Ti2MoRh (Pm-3m)

This crystal was modelled from Ti2MoCo (Fm-3m) by replacing Co by Ni, then replacing Ni by Rh, then rearranging the Rh and Mo atoms into a pattern of space group Pm-3m.

We optimised the atoms and lattice with plane-wave r2SCAN in VASP, keeping the symmetry. We then ran optB86b-vdW (VASP) on the result. For comparison we relaxed it with PBEsol (Quantum ESPRESSO) and the machine-learned potential MACE-MPA-0.

Computing times, on virtual CPUs of a shared AMD EPYC server
Method | k-points | One run
r2SCAN (VASP) | 5×5×5 | not given
r2SCAN (GPAW) | 5×5×5 | 22 min on 8 CPUs
PBEsol (Quantum ESPRESSO) | 5×5×5 | not given
optB86b-vdW (VASP) | 5×5×5 | not given
rSCAN (VASP) | 5×5×5 | not given
MACE-MPA-0 | n/a | under 1 s on 1 CPU
One run is the wall time to compute the 16-atom cell from scratch, at fixed geometry with those k-points, plus any analysis of its bands, orbitals and charges, which differs between methods.

The density of states is a broadened average over interpolated bands, and can be 20% or more from the value at the Fermi level itself.

The crystal is cubic, Pm-3m (No. 221), with a = 6.235 Å. Its sites are Ti 8g (0.250, 0.250, 0.250); Rh 3c (0, 1/2, 1/2), 1b (1/2, 1/2, 1/2); Mo 1a (0, 0, 0), 3d (0, 0, 1/2).

Property | Method and value
Formation energy (eV/atom) | r2SCAN gives −0.549, PBEsol gives −0.528, MACE-MPA-0 gives −0.526
Volume per atom (Å³) | r2SCAN gives 15.15, PBEsol gives 14.76, MACE-MPA-0 gives 15.24
Bulk modulus (GPa) | MACE-MPA-0 gives 182
Density of states within 0.4 eV of E_F (states/eV per atom) | r2SCAN gives 0.72, PBEsol gives 0.74, optB86b-vdW gives 0.78

It has no band gap in r2SCAN, and the states at the Fermi level are mainly Mo d and Ti d.

At 0 K, MACE-MPA-0 finds no imaginary vibration at the zone centre. In r2SCAN another ordering, of space group P4/mmm, lies 2 meV/atom lower.